Computed properties of Y2Hf4C3N3 (P2/c)

This crystal was derived from YHf2N3 (P-3m1) by making a 2 + 2 superlattice of N and C (11-20) planes (on the ordered crystal's own axes).

Structure relaxed by r2SCAN in the program VASP. Relaxed separately: PBEsol (VASP) and the machine-learned potential PET-OMat-S.

Computing times, on virtual CPUs of a shared AMD EPYC server
Method | k-points | One run
r2SCAN (VASP) | 6×5×4 | 4.1 min on 16 CPUs
PBEsol (VASP) | 6×5×4 | 3.1 min on 12 CPUs
r2SCAN-L (VASP) | 6×5×4 | 4.6 min on 16 CPUs
HSE06 (VASP) | 6×6×4 | 4.3 h on 16 CPUs
PET-OMat-S | n/a | under 1 s on 1 CPU
One run is the wall time to compute the 24-atom cell from scratch, at fixed geometry with those k-points, plus any analysis of its bands, orbitals and charges, which differs between methods. HSE06 (VASP) takes its exact exchange from every second k-point along each axis.

The formation energy's elemental references include diamond-cubic C. The density of states is a broadened average over interpolated bands, and can be 20% or more from the value at the Fermi level itself.

Formation energy (eV/atom): r2SCAN gives −1.553, PBEsol gives −1.429, PET-OMat-S gives −1.354
Volume per atom (Å³): r2SCAN gives 12.99, PBEsol gives 12.72, PET-OMat-S gives 13.09
Bulk modulus (GPa): PET-OMat-S gives 205
Density of states within 0.4 eV of E_F (states/eV per atom): r2SCAN gives 0.13, PBEsol gives 0.14

It has no band gap in r2SCAN, and the states at the Fermi level are mainly Hf d and Y d. It has none in HSE06 either.

At 0 K, PET-OMat-S finds no imaginary vibration at the zone centre.

{"space_group": "P2/c (No. 13)", "abc_angstrom": [8.221, 6.625, 5.724], "angles": [90, 90.15, 90], "sites": [["C", "2f", 0.5, 0.1285, 0.25], ["N", "2f", 0.5, 0.6213, 0.25], ["C", "4g", 0.1874, 0.1292, 0.5828], ["N", "4g", 0.1895, 0.3788, 0.0845], ["Y", "2e", 0, 0.1267, 0.25], ["Y", "2e", 0, 0.623, 0.25], ["Hf", "4g", 0.6629, 0.1222, 0.5825], ["Hf", "4g", 0.6625, 0.371, 0.0828]]}